Relaxed structures: Pt2SSe3

One point defect at a time was put into a sheet of Pt2SSe3: Pt vacancy (next to 2 S and 4 Se); S-on-Pt antisite (next to 1 S and 5 Se); Pt-on-Se antisite (site 1 of 2). The perfect cell has 24 atoms. Its lattice was held, and the atoms relaxed.

A sheet of Pt2SSe3, relaxed in HSE06:
24
Lattice="6.3182 -7.2912 0 6.3182 7.2912 0 0 0 15.7255" pbc="T T F"
Se 5.238 -5.468 6.54
Se 8.429 -3.617 6.523
Se 2.111 -0.029 6.523
Se 8.429 -0.029 6.523
Se 5.238 1.823 6.54
Se 8.429 3.674 6.523
S 5.284 -1.823 6.724
S 5.284 5.468 6.724
Pt 3.122 1.823 7.847
Pt 9.44 1.823 7.847
Pt 6.318 -3.646 7.863
Pt 3.196 -1.823 7.879
Pt 9.514 -1.823 7.879
Pt 0 0 7.863
Pt 6.318 0 7.863
Pt 6.318 3.646 7.863
S 7.353 -5.468 9.001
S 7.353 1.823 9.001
Se 4.207 -3.674 9.202
Se 7.399 -1.823 9.186
Se 4.207 0.029 9.202
Se 10.525 0.029 9.202
Se 4.207 3.617 9.202
Se 7.399 5.468 9.186

A neutral Pt vacancy (next to 2 S and 4 Se) in a sheet of Pt2SSe3, 24-atom cell, relaxed in HSE06:
23
Lattice="6.3182 -7.2912 0 6.3182 7.2912 0 0 0 15.7255" pbc="T T F"
S 11.317 -1.469 6.213
Se 2.181 -0.042 6.408
Se 5.152 -5.387 6.51
Se 8.377 -3.679 6.459
Se 8.361 0.039 6.672
S 5.36 -1.709 6.797
Se 8.142 3.778 6.912
Se 5.329 2.135 7.026
Pt 12.586 -0.056 7.607
Pt 9.549 -1.86 7.727
Pt 3.035 1.764 7.844
Pt 6.318 -3.646 7.863
Pt 3.283 -1.764 7.882
Pt 9.406 1.86 7.999
Pt 6.368 0.056 8.119
Se 7.307 5.156 8.7
Se 4.494 3.513 8.814
S 7.276 -5.583 8.928
Se 10.593 -0.039 9.054
Se 7.485 -1.905 9.215
Se 4.259 -3.612 9.267
Se 4.138 0.042 9.318
S 7.637 1.469 9.512

A neutral Pt vacancy (next to 2 S and 4 Se) in a sheet of Pt2SSe3, 24-atom cell, relaxed in PBEsol:
23
Lattice="6.3336 -7.3107 0 6.3336 7.3107 0 0 0 15.7255" pbc="T T F"
S 11.332 -1.446 6.214
Se 2.186 -0.044 6.418
Se 5.145 -5.394 6.522
Se 8.403 -3.69 6.47
Se 8.388 0.035 6.664
S 5.37 -1.705 6.82
Se 8.164 3.763 6.911
Se 5.368 2.112 7.015
Pt 6.283 7.253 7.606
Pt 9.584 -1.871 7.728
Pt 3.058 1.774 7.844
Pt 6.334 -3.655 7.863
Pt 3.275 -1.774 7.881
Pt 9.416 1.871 7.997
Pt 6.384 0.057 8.12
Se 7.299 5.199 8.711
Se 4.503 3.548 8.814
S 7.297 -5.606 8.906
Se 10.613 -0.035 9.062
Se 7.522 -1.917 9.203
Se 4.264 -3.62 9.256
Se 4.147 0.044 9.307
S 7.669 1.446 9.512

A neutral Pt vacancy (next to 2 S and 4 Se) in a sheet of Pt2SSe3, 24-atom cell, relaxed in r2SCAN:
23
Lattice="6.3358 -7.3156 0 6.3358 7.3156 0 0 0 15.7255" pbc="T T F"
S 11.348 -1.468 6.194
Se 8.398 -3.692 6.439
Se 2.19 -0.044 6.39
Se 5.152 -5.395 6.499
Se 8.381 0.046 6.653
S 5.375 -1.706 6.791
Se 8.178 3.779 6.91
Se 5.35 2.123 7.007
Pt 6.285 7.255 7.6
Pt 9.581 -1.869 7.717
Pt 3.046 1.77 7.841
Pt 6.336 -3.658 7.863
Pt 3.29 -1.77 7.884
Pt 9.426 1.869 8.008
Pt 6.387 0.061 8.125
Se 7.322 5.193 8.719
Se 4.494 3.537 8.816
S 7.297 -5.61 8.934
Se 10.626 -0.046 9.072
Se 7.519 -1.921 9.227
Se 4.273 -3.624 9.286
Se 4.146 0.044 9.335
S 7.66 1.468 9.532

A neutral S-on-Pt antisite (next to 1 S and 5 Se) in a sheet of Pt2SSe3, 24-atom cell, relaxed in HSE06:
24
Lattice="6.3182 -7.2912 0 6.3182 7.2912 0 0 0 15.7255" pbc="T T F"
Se 2.047 0.064 6.426
Se 8.365 3.581 6.426
Se 5.237 -5.477 6.56
Se 8.433 -3.627 6.56
S 5.401 -1.823 6.627
Se 8.433 -0.019 6.56
Se 5.237 1.832 6.56
S 5.289 5.468 6.742
S 3.182 -1.823 7.835
Pt 6.309 -3.633 7.865
Pt 9.52 -1.823 7.904
Pt 0.015 0.002 7.871
Pt 6.309 -0.012 7.865
Pt 3.116 1.808 7.859
Pt 9.434 1.838 7.859
Pt 6.333 3.644 7.871
S 7.342 -5.464 9.018
S 7.342 1.818 9.018
Se 4.178 -3.62 9.213
Se 7.393 -1.823 9.195
Se 4.178 -0.026 9.213
Se 10.54 0.04 9.227
Se 4.222 3.606 9.227
Se 7.463 5.468 9.207

A neutral S-on-Pt antisite (next to 1 S and 5 Se) in a sheet of Pt2SSe3, 24-atom cell, relaxed in PBEsol:
24
Lattice="6.3336 -7.3107 0 6.3336 7.3107 0 0 0 15.7255" pbc="T T F"
Se 2.074 0.027 6.447
Se 8.408 3.628 6.447
Se 8.449 -3.633 6.55
Se 8.449 -0.023 6.55
Se 5.253 -5.491 6.558
Se 5.253 1.836 6.558
S 5.374 -1.828 6.657
S 5.305 5.483 6.753
S 3.198 -1.828 7.841
Pt 6.319 -3.646 7.863
Pt 9.542 -1.828 7.893
Pt 0.017 -0.003 7.871
Pt 6.319 -0.009 7.863
Pt 3.125 1.813 7.851
Pt 9.458 1.842 7.851
Pt 6.35 3.659 7.871
S 7.363 -5.476 8.995
S 7.363 1.82 8.995
Se 4.209 -3.677 9.232
Se 7.411 -1.828 9.183
Se 4.209 0.022 9.232
Se 10.563 0.042 9.205
Se 4.229 3.614 9.205
Se 7.433 5.483 9.234

A neutral S-on-Pt antisite (next to 1 S and 5 Se) in a sheet of Pt2SSe3, 24-atom cell, relaxed in r2SCAN:
24
Lattice="6.3358 -7.3156 0 6.3358 7.3156 0 0 0 15.7255" pbc="T T F"
Se 2.073 0.031 6.43
Se 8.409 3.626 6.43
Se 5.255 -5.493 6.534
Se 8.454 -3.636 6.527
Se 8.454 -0.021 6.527
Se 5.255 1.836 6.534
S 5.379 -1.829 6.635
S 5.304 5.487 6.722
Pt 6.326 -3.65 7.862
S 3.194 -1.829 7.855
Pt 9.544 -1.829 7.892
Pt 0.013 -0.002 7.868
Pt 6.326 -0.008 7.862
Pt 3.128 1.816 7.85
Pt 9.464 1.841 7.85
Pt 6.349 3.659 7.868
S 7.367 -5.481 9.021
S 7.367 1.823 9.021
Se 7.414 -1.829 9.205
Se 10.565 0.038 9.227
Se 4.229 3.619 9.227
Se 4.216 -3.685 9.252
Se 4.216 0.027 9.252
Se 7.424 5.487 9.253

A neutral Pt-on-Se antisite (site 1 of 2) in a sheet of Pt2SSe3, 24-atom cell, relaxed in HSE06:
24
Lattice="6.3182 -7.2912 0 6.3182 7.2912 0 0 0 15.7255" pbc="T T F"
Pt 5.227 -5.468 6.451
Se 8.407 -3.635 6.521
Se 2.089 -0.011 6.521
Se 8.46 -0.02 6.526
Se 5.24 1.823 6.54
Se 8.46 3.666 6.526
S 5.281 -1.835 6.723
S 5.281 5.481 6.723
Pt 3.119 1.823 7.85
Pt 6.31 -3.651 7.88
Pt 3.19 -1.818 7.881
Pt 9.509 -1.828 7.881
Pt 6.328 0 7.861
Pt 12.628 0.005 7.88
Pt 9.446 1.823 7.884
Pt 6.328 3.646 7.861
S 7.34 -5.468 9.001
S 7.342 1.823 9.009
Se 4.211 -3.671 9.203
Se 7.401 -1.819 9.193
Se 4.214 0.029 9.197
Se 10.53 0.025 9.203
Se 4.214 3.617 9.197
Se 7.401 5.464 9.193

A neutral Pt-on-Se antisite (site 1 of 2) in a sheet of Pt2SSe3, 24-atom cell, relaxed in PBEsol:
24
Lattice="6.3336 -7.3107 0 6.3336 7.3107 0 0 0 15.7255" pbc="T T F"
Pt 5.236 -5.483 6.473
Se 8.426 -3.643 6.527
Se 2.092 -0.012 6.527
Se 8.484 -0.022 6.532
Se 5.255 1.828 6.544
Se 8.484 3.677 6.532
S 5.293 -1.841 6.736
S 5.293 5.497 6.736
Pt 3.126 1.828 7.847
Pt 6.323 -3.663 7.879
Pt 3.198 -1.82 7.882
Pt 9.532 -1.835 7.882
Pt 6.346 -0.001 7.86
Pt 12.657 0.008 7.879
Pt 9.469 1.828 7.887
Pt 6.346 3.656 7.86
S 7.361 -5.483 8.991
S 7.363 1.828 8.991
Se 4.22 -3.679 9.201
Se 7.416 -1.828 9.182
Se 4.224 0.032 9.188
Se 10.554 0.024 9.201
Se 4.224 3.623 9.188
Se 7.416 5.483 9.182

A neutral Pt-on-Se antisite (site 1 of 2) in a sheet of Pt2SSe3, 24-atom cell, relaxed in r2SCAN:
24
Lattice="6.3358 -7.3156 0 6.3358 7.3156 0 0 0 15.7255" pbc="T T F"
Pt 5.242 -5.487 6.462
Se 8.43 -3.646 6.505
Se 2.094 -0.012 6.505
Se 8.485 -0.019 6.51
Se 5.256 1.829 6.52
Se 8.485 3.677 6.51
S 5.295 -1.842 6.708
S 5.295 5.5 6.708
Pt 3.128 1.829 7.846
Pt 6.328 -3.663 7.88
Pt 3.198 -1.824 7.881
Pt 9.534 -1.834 7.881
Pt 6.346 0 7.86
Pt 12.664 0.005 7.88
Pt 9.473 1.829 7.885
Pt 6.346 3.657 7.86
S 7.363 -5.487 9.015
S 7.361 1.829 9.021
Se 4.223 -3.683 9.219
Se 7.421 -1.822 9.208
Se 4.223 0.029 9.209
Se 10.559 0.025 9.219
Se 4.223 3.628 9.209
Se 7.421 5.48 9.208
